Relaxed structures: Li2O

One point defect at a time was put into Li2O: Li vacancy; O vacancy. The perfect cell has 48 atoms. Its lattice was held, and the atoms relaxed.

A neutral Li vacancy in Li2O (Fm-3m), 48-atom cell, relaxed in PBE (VASP):
{"group": "I-43m", "cell": {"a": 9.253}, "sites": [["Li", "6b", 0, 0, 0.5], ["Li", "8c", 0.2452, 0.2452, 0.7548], ["Li", "12d", 0, 0.25, 0.5], ["Li", "12e", 0, 0, 0.2289], ["Li", "24g", 0.0049, 0.2509, 0.2509], ["O", "8c", 0.1333, 0.1333, 0.1333], ["O", "24g", 0.1237, 0.1237, 0.6267]]}

A neutral O vacancy in Li2O (Fm-3m), 48-atom cell, relaxed in PBE (VASP):
{"group": "Im-3m", "cell": {"a": 9.253}, "sites": [["Li", "16f", 0.1298, 0.1298, 0.1298], ["Li", "48k", 0.1242, 0.3755, 0.3755], ["O", "6b", 0, 0, 0.5], ["O", "24h", 0, 0.2513, 0.2513]]}
